Relaxed structures: Ta2O5

One point defect at a time was put into Ta2O5: O vacancy (site 11 of 11); Ta interstitial. The perfect cell has 42 atoms. Its lattice was held, and the atoms relaxed.

Ta2O5 (Cm), relaxed in r2SCAN:
{"group": "Cm", "cell": {"a": 12.646, "b": 6.989, "c": 7.149, "beta": 121.84}, "sites": [["O", "2a", 0.0597, 0, 0.8801], ["O", "2a", 0.1937, 0, 0.6589], ["O", "2a", 0.2143, 0.5, 0.706], ["O", "2a", 0.2791, 0, 0.2857], ["O", "2a", 0.3319, 0.5, 0.3208], ["O", "2a", 0.462, 0.5, 0.0794], ["O", "2a", 0.4724, 0, 0.864], ["O", "4b", 0.1232, 0.3052, 0.288], ["O", "4b", 0.1634, 0.292, 0.9648], ["O", "4b", 0.3627, 0.269, 0.6499], ["O", "4b", 0.3644, 0.2005, 0.0307], ["Ta", "2a", 0.2399, 0.5, 0.4714], ["Ta", "2a", 0.2444, 0, 0.9794], ["Ta", "2a", 0.2882, 0.5, 0.0251], ["Ta", "2a", 0.3086, 0, 0.5727], ["Ta", "4b", 0.0143, 0.2359, 0.9845]]}

Ta2O5 (Cm), relaxed in PBEsol:
{"group": "Cm", "cell": {"a": 12.63, "b": 6.96, "c": 7.14, "beta": 121.72}, "sites": [["O", "2a", 0.0577, 0, 0.8758], ["O", "2a", 0.1927, 0, 0.6588], ["O", "2a", 0.214, 0.5, 0.7071], ["O", "2a", 0.2784, 0, 0.2851], ["O", "2a", 0.3317, 0.5, 0.3208], ["O", "2a", 0.4641, 0.5, 0.0836], ["O", "2a", 0.4729, 0, 0.8623], ["O", "4b", 0.1232, 0.305, 0.2883], ["O", "4b", 0.1642, 0.2901, 0.9658], ["O", "4b", 0.3627, 0.2693, 0.6502], ["O", "4b", 0.3644, 0.2018, 0.0299], ["Ta", "2a", 0.24, 0.5, 0.4718], ["Ta", "2a", 0.2428, 0, 0.9786], ["Ta", "2a", 0.2901, 0.5, 0.0256], ["Ta", "2a", 0.3081, 0, 0.5728], ["Ta", "4b", 0.0144, 0.2359, 0.9845]]}

A neutral O vacancy (site 11 of 11) in Ta2O5 (Cm), 42-atom cell, relaxed in r2SCAN:
41
Lattice="0 -6.9887 0 -6.3232 3.4943 -0.0041 1.2268 -3.4943 -12.1463" pbc="T T T"
Ta 1.006 -8.866 -12.073
Ta 1.006 -5.111 -12.073
Ta -1.801 -3.494 -11.998
O -0.928 -8.607 -11.833
O -0.928 -5.371 -11.833
O 1.036 -6.989 -11.343
O -2.516 -6.989 -10.323
O -4.709 -5.416 -10.052
O -2.527 -3.494 -10.082
O -4.709 -1.572 -10.052
Ta -4.317 -3.494 -9.614
Ta -3.801 0 -8.945
O 0.791 -3.494 -8.023
O -5.028 -3.494 -7.862
O -3.036 -5.625 -7.829
O -3.036 -1.364 -7.829
O -1.779 -3.494 -6.557
O -0.737 -5.589 -6.276
O -0.737 -1.399 -6.276
Ta 0.212 -3.494 -6.234
Ta 0.591 -6.989 -5.983
Ta -2.802 -5.142 -5.987
Ta -2.802 -1.847 -5.987
O -4.765 -5.529 -5.878
O -4.765 -1.46 -5.878
O -3.776 -3.494 -5.369
O -2.735 0 -5.252
O -0.036 -3.494 -4.294
O 0.019 -6.989 -4.028
O -2.151 -5.099 -3.95
O -2.151 -1.89 -3.95
Ta -1.756 0 -3.493
Ta -1.237 -3.494 -2.862
O -0.464 -4.858 -1.759
O -2.913 -3.494 -1.839
O -0.464 -2.131 -1.759
O -2.475 0 -1.755
O -5.582 -3.494 -0.492
O -4.441 -1.495 -0.174
O -4.441 1.495 -0.174
Ta -3.613 -3.494 -0.107

A neutral O vacancy (site 11 of 11) in Ta2O5 (Cm), 42-atom cell, relaxed in PBEsol:
41
Lattice="0 -6.9602 0 -6.3151 3.4801 -0.0103 1.2134 -3.4801 -12.1446" pbc="T T T"
Ta 0.999 -8.831 -12.073
Ta 0.999 -5.089 -12.073
Ta -1.809 -3.48 -11.999
O -0.939 -8.572 -11.838
O -0.939 -5.349 -11.838
O 1.015 -6.96 -11.333
O -2.515 -6.96 -10.325
O -4.715 -5.396 -10.057
O -2.524 -3.48 -10.086
O -4.715 -1.565 -10.057
Ta -4.318 -3.48 -9.617
Ta -3.808 0 -8.95
O 0.78 -3.48 -8.021
O -5.025 -3.48 -7.863
O -3.042 -5.6 -7.832
O -3.042 -1.36 -7.832
O -1.798 -3.48 -6.585
O -0.749 -5.558 -6.27
O -0.749 -1.402 -6.27
Ta 0.181 -3.48 -6.237
Ta -2.808 -5.121 -5.988
Ta -5.715 -3.48 -5.986
Ta -2.808 -1.839 -5.988
O -4.775 -5.493 -5.889
O -4.775 -1.467 -5.889
O -3.77 -3.48 -5.344
O -2.754 0 -5.242
O -0.031 -3.48 -4.3
O 0.025 -6.96 -4.027
O -2.149 -5.075 -3.953
O -2.149 -1.885 -3.953
Ta -1.753 0 -3.495
Ta -1.237 -3.48 -2.866
O -0.458 -4.838 -1.759
O -2.907 -3.48 -1.845
O -0.458 -2.122 -1.759
O -2.472 0 -1.755
O -5.567 -3.48 -0.517
O -4.435 -1.489 -0.174
O -4.435 1.489 -0.174
Ta -3.605 -3.48 -0.107

A neutral Ta interstitial in Ta2O5 (Cm), 42-atom cell, relaxed in r2SCAN:
43
Lattice="0 -6.9887 0 -6.3232 3.4943 -0.0041 1.2268 -3.4943 -12.1463" pbc="T T T"
Ta -5.033 -5.388 -11.989
Ta -5.026 -1.731 -12.029
Ta -1.681 -3.596 -11.932
O -0.685 -8.464 -11.737
O -0.676 -5.677 -11.657
O 0.27 -3.57 -11.512
O -4.848 -3.551 -11.235
O -2.223 -6.936 -10.025
O -4.509 -5.473 -9.971
O -4.396 -1.6 -10.049
O -2.123 -3.979 -9.921
Ta -4.154 -3.495 -9.334
Ta -1.445 -5.632 -8.81
Ta -3.806 -0.072 -8.734
O 0.466 -6.769 -8.33
O 0.605 -3.553 -8.072
O -3.27 -4.918 -7.962
O -3.354 -2.015 -7.995
O -1.143 -5.702 -6.756
O -1.034 -1.283 -6.427
O -1.82 -3.485 -6.301
Ta 0.091 -3.384 -6.253
Ta 0.423 -6.936 -6.121
O -5.04 -5.338 -6.076
Ta -2.943 -1.721 -6.081
Ta -2.989 -5.184 -5.956
O -5.142 -1.524 -6.004
O -3.957 -3.43 -5.586
O -3.141 0.014 -5.021
O -0.138 -6.911 -4.281
O 0.099 -3.431 -4.285
O -2.156 -5.063 -4.021
O -2.153 -1.899 -3.964
Ta -1.863 -0.036 -3.497
Ta -1.092 -3.535 -2.85
O -2.774 -3.525 -1.79
O -0.308 -4.871 -1.703
O -0.303 -2.182 -1.71
O -2.352 -0.051 -1.695
O -5.228 -3.566 -0.363
O -4.191 -1.502 -0.131
Ta -3.247 -3.597 -0.021
O -4.175 1.352 -0.046

A neutral Ta interstitial in Ta2O5 (Cm), 42-atom cell, relaxed in PBEsol:
43
Lattice="0 -6.9602 0 -6.3151 3.4801 -0.0103 1.2134 -3.4801 -12.1446" pbc="T T T"
Ta -5.037 -5.357 -11.991
Ta -5.032 -1.723 -12.035
Ta -1.665 -3.571 -11.932
O -0.708 -8.442 -11.729
O -0.687 -5.639 -11.656
O 0.275 -3.551 -11.474
O -4.855 -3.53 -11.223
O -4.368 -1.582 -10.057
O -2.209 -6.887 -10.008
O -4.507 -5.445 -9.963
O -2.118 -3.954 -9.912
Ta -4.135 -3.471 -9.336
Ta -1.417 -5.585 -8.807
Ta -3.803 -0.061 -8.735
O 0.446 -6.721 -8.338
O 0.581 -3.58 -8.091
O -3.258 -4.919 -7.975
O -3.362 -2.004 -7.994
O -1.142 -5.666 -6.747
O -1.042 -1.293 -6.436
O -1.85 -3.475 -6.312
Ta 0.065 -3.384 -6.269
Ta 0.417 -6.916 -6.146
O -5.046 -5.325 -6.117
Ta -2.957 -1.721 -6.07
Ta -2.998 -5.177 -5.959
O -5.133 -1.527 -6.011
O -3.968 -3.432 -5.568
O -3.155 0.008 -5.012
O -0.147 -6.892 -4.3
O 0.083 -3.423 -4.304
O -2.17 -5.044 -4.023
O -2.168 -1.901 -3.976
Ta -1.858 -0.034 -3.502
Ta -1.103 -3.515 -2.856
O -2.769 -3.503 -1.78
O -0.314 -4.843 -1.694
O -0.306 -2.172 -1.713
O -2.332 -0.057 -1.686
O -5.234 -3.545 -0.4
O -4.184 -1.502 -0.11
O -4.171 1.357 -0.056
Ta -3.265 -3.577 -0.014
